Relaxed structures: AgInO2

In AgInO2, one In atom in 7 was replaced by Sc or Re. All runs used one cell of 28 atoms, in which the atoms and the lattice relaxed.

AgInO2 (R-3m), relaxed in r2SCAN+D3(BJ):
{"group": "R-3m", "cell": {"a": 3.269, "c": 18.921}, "sites": [["Ag", "3a", 0, 0, 0], ["In", "3b", 0, 0, 0.5], ["O", "6c", 0, 0, 0.1098]]}

Sc substituting for In in AgInO2 (R-3m), 1 in 7, relaxed in r2SCAN:
{"group": "R-3", "cell": {"a": 8.662, "c": 18.913}, "sites": [["Ag", "3b", 0, 0, 0.5], ["Ag", "18f", 0.0475, 0.2375, 0.1661], ["In", "18f", 0.0485, 0.2391, 0.6668], ["O", "6c", 0, 0, 0.39], ["O", "18f", 0.0464, 0.2324, 0.0561], ["O", "18f", 0.048, 0.2387, 0.2764], ["Sc", "3a", 0, 0, 0]]}

Sc substituting for In in AgInO2 (R-3m), 1 in 7, relaxed in PBEsol:
{"group": "R-3", "cell": {"a": 8.655, "c": 18.77}, "sites": [["Ag", "3b", 0, 0, 0.5], ["Ag", "18f", 0.0474, 0.2373, 0.166], ["In", "18f", 0.0487, 0.2392, 0.6668], ["O", "6c", 0, 0, 0.3903], ["O", "18f", 0.0462, 0.2316, 0.0564], ["O", "18f", 0.0481, 0.2388, 0.2759], ["Sc", "3a", 0, 0, 0]]}

Sc substituting for In in AgInO2 (R-3m), 1 in 7, relaxed in r2SCAN+D3(BJ):
{"group": "R-3", "cell": {"a": 8.62, "c": 18.882}, "sites": [["Ag", "3b", 0, 0, 0.5], ["Ag", "18f", 0.0475, 0.2376, 0.1661], ["In", "18f", 0.0486, 0.2391, 0.6668], ["O", "6c", 0, 0, 0.3901], ["O", "18f", 0.0464, 0.2324, 0.0563], ["O", "18f", 0.0481, 0.2387, 0.2762], ["Sc", "3a", 0, 0, 0]]}

Re substituting for In in AgInO2 (R-3m), 1 in 7, spin-polarized, relaxed in r2SCAN:
{"group": "R-3", "cell": {"a": 8.669, "c": 19.083}, "sites": [["Ag", "3a", 0, 0, 0], ["Ag", "18f", 0.0436, 0.8161, 0.6659], ["In", "18f", 0.0475, 0.81, 0.1666], ["O", "6c", 0, 0, 0.1094], ["O", "18f", 0.0438, 0.8228, 0.5542], ["O", "18f", 0.0473, 0.8083, 0.7768], ["Re", "3b", 0, 0, 0.5]]}

Re substituting for In in AgInO2 (R-3m), 1 in 7, spin-polarized, relaxed in PBEsol:
{"group": "R-3", "cell": {"a": 8.67, "c": 18.921}, "sites": [["Ag", "3b", 0, 0, 0.5], ["Ag", "18f", 0.0416, 0.2243, 0.1658], ["In", "18f", 0.0475, 0.2375, 0.6665], ["O", "6c", 0, 0, 0.3912], ["O", "18f", 0.0431, 0.2184, 0.0546], ["O", "18f", 0.0471, 0.2389, 0.2763], ["Re", "3a", 0, 0, 0]]}

Re substituting for In in AgInO2 (R-3m), 1 in 7, spin-polarized, relaxed in r2SCAN+D3(BJ):
{"group": "R-3", "cell": {"a": 8.627, "c": 19.055}, "sites": [["Ag", "3a", 0, 0, 0], ["Ag", "18f", 0.044, 0.8156, 0.6659], ["In", "18f", 0.0475, 0.8101, 0.1667], ["O", "6c", 0, 0, 0.1093], ["O", "18f", 0.0439, 0.8226, 0.5544], ["O", "18f", 0.0474, 0.8082, 0.7766], ["Re", "3b", 0, 0, 0.5]]}
